Relaxed structures: TaPtCuZn

Films of TaPtCuZn with (110) faces were cut to different thicknesses. Each has the bulk's composition, and bare surfaces. The in-plane lattice was held at the bulk's, and all atoms relaxed.

The (110) surface of TaPtCuZn (F-43m), 4.3 Å film, relaxed in r2SCAN:
8
Lattice="6.1656 0 0 0 4.3597 0 0 0 15.1709" pbc="T T F"
Cu 1.67 0 6.206
Pt 4.417 0 6.32
Zn 0.081 2.18 6.33
Ta 3.08 2.18 6.986
Ta 6.163 0 8.185
Zn 3.164 0 8.841
Pt 1.334 2.18 8.851
Cu 4.753 2.18 8.964

The (110) surface of TaPtCuZn (F-43m), 4.3 Å film, relaxed in PBEsol:
8
Lattice="6.1402 0 0 0 4.3418 0 0 0 15.1709" pbc="T T F"
Cu 1.673 0 6.223
Pt 4.4 0 6.325
Zn 0.062 2.171 6.347
Ta 3.075 2.171 6.984
Ta 0.005 0 8.187
Zn 3.132 0 8.824
Pt 1.33 2.171 8.846
Cu 4.743 2.171 8.947

The (110) surface of TaPtCuZn (F-43m), 8.7 Å film, relaxed in r2SCAN:
16
Lattice="6.1656 0 0 0 4.3597 0 0 0 19.5127" pbc="T T F"
Cu 1.431 0 6.04
Zn 0.015 2.18 6.524
Pt 4.423 0 6.566
Ta 2.905 2.18 6.681
Ta 0.222 0 8.403
Zn 3.118 0 8.737
Cu 4.636 2.18 8.698
Pt 1.747 2.18 8.903
Pt 4.829 0 10.609
Cu 1.553 0 10.815
Zn 0.035 2.18 10.776
Ta 3.305 2.18 11.11
Ta 5.988 0 12.832
Pt 1.34 2.18 12.947
Zn 3.098 0 12.989
Cu 4.514 2.18 13.473

The (110) surface of TaPtCuZn (F-43m), 8.7 Å film, relaxed in PBEsol:
16
Lattice="6.1402 0 0 0 4.3418 0 0 0 19.5127" pbc="T T F"
Cu 1.442 0 6.087
Pt 4.428 0 6.566
Zn 0.009 2.171 6.553
Ta 2.919 2.171 6.693
Ta 0.2 0 8.419
Zn 3.092 0 8.714
Cu 4.615 2.171 8.721
Pt 1.716 2.171 8.897
Pt 4.786 0 10.616
Cu 1.545 0 10.792
Zn 0.022 2.171 10.799
Ta 3.27 2.171 11.094
Ta 5.99 0 12.82
Pt 1.358 2.171 12.947
Zn 3.079 0 12.959
Cu 4.512 2.171 13.426

The (110) surface of TaPtCuZn (F-43m), 13.0 Å film, relaxed in r2SCAN:
24
Lattice="6.1656 0 0 0 4.3597 0 0 0 23.8544" pbc="T T F"
Cu 1.435 0 5.925
Zn 6.07 2.18 6.352
Pt 4.245 0 6.511
Ta 2.772 2.18 6.754
Ta 0.135 0 8.171
Zn 3.125 0 8.775
Cu 4.944 2.18 8.829
Pt 1.502 2.18 8.883
Cu 1.458 0 10.616
Pt 4.911 0 10.594
Ta 3.233 2.18 10.856
Zn 0.082 2.18 11.223
Zn 3.165 0 12.631
Ta 0.15 0 12.999
Cu 4.54 2.18 13.238
Pt 1.828 2.18 13.26
Cu 1.861 0 15.025
Pt 4.584 0 14.971
Zn 0.042 2.18 15.079
Ta 3.218 2.18 15.683
Ta 5.855 0 17.101
Pt 1.162 2.18 17.343
Zn 2.987 0 17.502
Cu 4.517 2.18 17.93

The (110) surface of TaPtCuZn (F-43m), 13.0 Å film, relaxed in PBEsol:
24
Lattice="6.1402 0 0 0 4.3418 0 0 0 23.8544" pbc="T T F"
Cu 1.448 0 5.963
Zn 6.045 2.171 6.38
Pt 4.233 0 6.525
Ta 2.777 2.171 6.799
Ta 0.133 0 8.176
Zn 3.102 0 8.781
Cu 4.924 2.171 8.85
Pt 1.479 2.171 8.91
Cu 1.445 0 10.614
Pt 4.893 0 10.588
Ta 3.22 2.171 10.864
Zn 0.073 2.171 11.248
Zn 3.143 0 12.606
Ta 0.15 0 12.99
Cu 4.515 2.171 13.24
Pt 1.823 2.171 13.266
Pt 4.549 0 14.944
Cu 1.854 0 15.005
Zn 0.032 2.171 15.074
Ta 3.203 2.171 15.679
Ta 5.847 0 17.056
Pt 1.162 2.171 17.329
Zn 2.974 0 17.475
Cu 4.518 2.171 17.891

The (110) surface of TaPtCuZn (F-43m), 17.4 Å film, relaxed in r2SCAN:
32
Lattice="6.1656 0 0 0 4.3597 0 0 0 28.1962" pbc="T T F"
Cu 1.388 0 5.932
Zn 6.056 2.18 6.357
Pt 4.259 0 6.483
Ta 2.776 2.18 6.679
Ta 0.072 0 8.228
Zn 3.089 0 8.726
Pt 1.498 2.18 8.816
Cu 4.847 2.18 8.781
Cu 1.417 0 10.585
Pt 4.765 0 10.661
Ta 3.167 2.18 10.85
Zn 0.035 2.18 11.047
Ta 0.132 0 12.938
Zn 3.225 0 12.886
Pt 1.712 2.18 13.113
Cu 4.722 2.18 13.138
Cu 1.639 0 15.058
Pt 4.795 0 15.083
Zn 0.142 2.18 15.31
Ta 3.214 2.18 15.258
Zn 3.117 0 17.149
Ta 0.085 0 17.346
Pt 1.682 2.18 17.535
Cu 4.499 2.18 17.612
Cu 1.764 0 19.415
Pt 4.581 0 19.38
Zn 0.006 2.18 19.471
Ta 3.155 2.18 19.969
Ta 5.859 0 21.517
Pt 1.176 2.18 21.713
Zn 2.973 0 21.839
Cu 4.471 2.18 22.265

The (110) surface of TaPtCuZn (F-43m), 17.4 Å film, relaxed in PBEsol:
32
Lattice="6.1402 0 0 0 4.3418 0 0 0 28.1962" pbc="T T F"
Cu 1.4 0 5.972
Zn 6.022 2.171 6.389
Pt 4.235 0 6.491
Ta 2.775 2.171 6.734
Ta 0.067 0 8.218
Zn 3.067 0 8.731
Cu 4.845 2.171 8.833
Pt 1.473 2.171 8.851
Cu 1.404 0 10.577
Pt 4.752 0 10.645
Ta 3.153 2.171 10.872
Zn 0.028 2.171 11.091
Ta 0.132 0 12.923
Zn 3.214 0 12.86
Pt 1.707 2.171 13.137
Cu 4.706 2.171 13.173
Cu 1.636 0 15.023
Pt 4.777 0 15.059
Zn 0.144 2.171 15.336
Ta 3.202 2.171 15.273
Zn 3.098 0 17.105
Ta 0.083 0 17.324
Pt 1.682 2.171 17.551
Cu 4.474 2.171 17.619
Pt 4.543 0 19.345
Cu 1.775 0 19.363
Zn 6.137 2.171 19.465
Ta 3.137 2.171 19.978
Ta 5.845 0 21.462
Pt 1.165 2.171 21.705
Zn 2.952 0 21.807
Cu 4.47 2.171 22.224
